Relaxed structures: V5Te4

Shear strain was applied to V5Te4 between [001] and [110]. The strain is the decrease of the right angle between them, in hundredths of a radian. Only the atoms relaxed in the strained cells.

V5Te4 (I4/m), spin-polarized, unstable to distortion according to a learned potential, relaxed in PBEsol (VASP):
{"group": "I4/m", "cell": {"a": 9.505, "c": 3.898}, "sites": [["Te", "8h", 0.072, 0.2791, 0], ["V", "2a", 0, 0, 0], ["V", "8h", 0.0928, 0.838, 0.5]]}

V5Te4 (I4/m), +0.75% shear strain between [001] and [110], spin-polarized, relaxed in PBEsol (VASP):
{"group": "P-1", "cell": {"a": 3.898, "b": 6.984, "c": 6.998, "alpha": 85.66, "beta": 73.83, "gamma": 74.23}, "sites": [["Te", "2i", 0.0691, 0.6489, 0.2071], ["Te", "2i", 0.2776, 0.7929, 0.6489], ["V", "1a", 0, 0, 0], ["V", "2i", 0.3402, 0.2548, 0.0692], ["V", "2i", 0.4067, 0.9308, 0.2547]]}

V5Te4 (I4/m), +1.5% shear strain between [001] and [110], spin-polarized, relaxed in PBEsol (VASP):
{"group": "P-1", "cell": {"a": 3.898, "b": 6.97, "c": 6.998, "alpha": 85.77, "beta": 73.83, "gamma": 74.62}, "sites": [["Te", "2i", 0.0663, 0.6489, 0.2071], ["Te", "2i", 0.2761, 0.7929, 0.6489], ["V", "1a", 0, 0, 0], ["V", "2i", 0.3423, 0.2549, 0.0692], ["V", "2i", 0.4061, 0.9308, 0.2546]]}

V5Te4 (I4/m), +2.25% shear strain between [001] and [110], spin-polarized, relaxed in PBEsol (VASP):
{"group": "P-1", "cell": {"a": 3.898, "b": 6.957, "c": 6.998, "alpha": 85.87, "beta": 73.83, "gamma": 75.02}, "sites": [["Te", "2i", 0.0634, 0.6488, 0.2068], ["Te", "2i", 0.2744, 0.7932, 0.6487], ["V", "1a", 0, 0, 0], ["V", "2i", 0.3446, 0.2548, 0.0694], ["V", "2i", 0.4057, 0.9306, 0.2543]]}
